Crystal record: HgTiN2 (P63/mmc)

This crystal was modelled from CuMoN2 (P63/mmc; itself made from MgMoN2 by substitution) by replacing Mo by Ti, then replacing Cu by Hg.

How was it computed?
The geometry is from PBEsol (VASP, 520 eV cutoff) under symmetry constraints.

Computing times, on virtual CPUs of a shared server
Method | k-points | One run
PBEsol (VASP) | 15×15×4 | 2.8 min on 2 CPUs
One run is the wall time to compute the 8-atom cell from scratch, at fixed geometry with those k-points, plus any analysis of its bands, orbitals and charges, which differs between methods.

An atom moved by 0.9 Å as the cell relaxed, so its bonds may not be those that it was built with. The cell's proportions changed by 40% as it relaxed.

Where are the atoms?
data_HgTiN2
_symmetry_space_group_name_H-M 'P63/mmc'
_symmetry_Int_Tables_number 194
_cell_length_a 3.186
_cell_length_b 3.186
_cell_length_c 14.762
_cell_angle_alpha 90
_cell_angle_beta 90
_cell_angle_gamma 120
loop_
_atom_site_label
_atom_site_fract_x
_atom_site_fract_y
_atom_site_fract_z
N1 0.3333 0.6667 0.197
Hg1 0 0 0
Ti1 0.6667 0.3333 0.25

Ti has 6 N at 2.00 Å.

What does the calculation predict?
Property | PBEsol
Formation energy (eV/atom) | −0.446
Volume per atom (Å³) | 16.22

It has no band gap in PBEsol. The machine-learned potential SevenNet-l3i5 has no result, as it relaxes the crystal to another structure.